Relaxed structures: Nb2Mo2SSe7

One point defect at a time was put into Nb2Mo2SSe7: Mo-on-Se antisite (site 1 of 7); Se vacancy (site 4 of 7). The perfect cell has 36 atoms. Its lattice was held, and the atoms relaxed.

Nb2Mo2SSe7 (P3m1), relaxed in rev-vdW-DF2 (VASP):
{"group": "P3m1", "cell": {"a": 3.361, "c": 25.632}, "sites": [["Mo", "1b", "1/3", "2/3", 0.3744], ["Mo", "1c", "2/3", "1/3", 0.6253], ["Nb", "1b", "1/3", "2/3", 0.877], ["Nb", "1c", "2/3", "1/3", 0.1205], ["S", "1b", "1/3", "2/3", 0.0612], ["Se", "1b", "1/3", "2/3", 0.1884], ["Se", "1b", "1/3", "2/3", 0.5607], ["Se", "1b", "1/3", "2/3", 0.6899], ["Se", "1c", "2/3", "1/3", 0.3097], ["Se", "1c", "2/3", "1/3", 0.4389], ["Se", "1c", "2/3", "1/3", 0.81], ["Se", "1c", "2/3", "1/3", 0.944]]}

A neutral Mo-on-Se antisite (site 1 of 7) in Nb2Mo2SSe7 (P3m1), 36-atom cell, relaxed in rev-vdW-DF2 (VASP):
{"group": "P31m", "cell": {"a": 5.821, "c": 25.632}, "sites": [["Mo", "1a", 0, 0, 0.4474], ["Mo", "1a", 0, 0, 0.6229], ["Mo", "2b", "1/3", "2/3", 0.6218], ["Mo", "3c", 0, 0.314, 0.379], ["Nb", "1a", 0, 0, 0.1243], ["Nb", "2b", "1/3", "2/3", 0.1242], ["Nb", "3c", 0, 0.3333, 0.8775], ["S", "1a", 0, 0, 0.9368], ["S", "2b", "1/3", "2/3", 0.9368], ["Se", "1a", 0, 0, 0.31], ["Se", "1a", 0, 0, 0.8095], ["Se", "2b", "1/3", "2/3", 0.3145], ["Se", "2b", "1/3", "2/3", 0.4432], ["Se", "2b", "1/3", "2/3", 0.8096], ["Se", "3c", 0, 0.3295, 0.5574], ["Se", "3c", 0, 0.3332, 0.0573], ["Se", "3c", 0, 0.3335, 0.1913], ["Se", "3c", 0, 0.3349, 0.6872]]}

A neutral Se vacancy (site 4 of 7) in Nb2Mo2SSe7 (P3m1), 36-atom cell, relaxed in rev-vdW-DF2 (VASP):
{"group": "P31m", "cell": {"a": 5.821, "c": 25.632}, "sites": [["Mo", "1a", 0, 0, 0.3748], ["Mo", "2b", "1/3", "2/3", 0.3745], ["Mo", "3c", 0, 0.6666, 0.626], ["Nb", "1a", 0, 0, 0.8803], ["Nb", "2b", "1/3", "2/3", 0.8798], ["Nb", "3c", 0, 0.6336, 0.1242], ["S", "3c", 0, 0.6663, 0.9394], ["Se", "1a", 0, 0, 0.1767], ["Se", "1a", 0, 0, 0.5614], ["Se", "1a", 0, 0, 0.6907], ["Se", "2b", "1/3", "2/3", 0.0544], ["Se", "2b", "1/3", "2/3", 0.1933], ["Se", "2b", "1/3", "2/3", 0.5614], ["Se", "2b", "1/3", "2/3", 0.6907], ["Se", "3c", 0, 0.6663, 0.4393], ["Se", "3c", 0, 0.667, 0.8122], ["Se", "3c", 0, 0.6675, 0.3101]]}
